Relaxed structures: InP

In InP, one P atom in 18 was replaced by Se or Te. All runs used one cell of 36 atoms, in which the atoms and the lattice relaxed.

Se substituting for P in InP (P63mc), 1 in 18, relaxed in PBEsol (VASP):
{"group": "R3m", "cell": {"a": 12.516, "c": 20.483}, "sites": [["In", "3a", 0, 0, 0.0641], ["In", "3a", 0, 0, 0.3883], ["In", "3a", 0, 0, 0.7224], ["In", "9b", 0.2156, 0.4313, 0.5529], ["In", "9b", 0.2217, 0.1109, 0.5556], ["In", "9b", 0.2221, 0.4442, 0.8886], ["In", "18c", 0.0011, 0.334, 0.0555], ["P", "3a", 0, 0, 0.263], ["P", "3a", 0, 0, 0.5974], ["P", "9b", 0.2208, 0.4416, 0.7638], ["P", "9b", 0.2215, 0.1107, 0.4306], ["P", "9b", 0.222, 0.4439, 0.4293], ["P", "18c", 0.0009, 0.3324, 0.2641], ["Se", "3a", 0, 0, 0.9311]]}

Te substituting for P in InP (P63mc), 1 in 18, relaxed in PBEsol (VASP):
{"group": "R3m", "cell": {"a": 12.55, "c": 20.563}, "sites": [["In", "3a", 0, 0, 0.0706], ["In", "3a", 0, 0, 0.3881], ["In", "3a", 0, 0, 0.7228], ["In", "9b", 0.2099, 0.4199, 0.5504], ["In", "9b", 0.221, 0.1105, 0.5552], ["In", "9b", 0.2219, 0.4437, 0.8892], ["In", "18c", 0.0018, 0.3339, 0.0554], ["P", "3a", 0, 0, 0.263], ["P", "3a", 0, 0, 0.5978], ["P", "9b", 0.22, 0.4401, 0.765], ["P", "9b", 0.2212, 0.1106, 0.4305], ["P", "9b", 0.2214, 0.4427, 0.4282], ["P", "18c", 0.0009, 0.3366, 0.931], ["Te", "3a", 0, 0, 0.931]]}
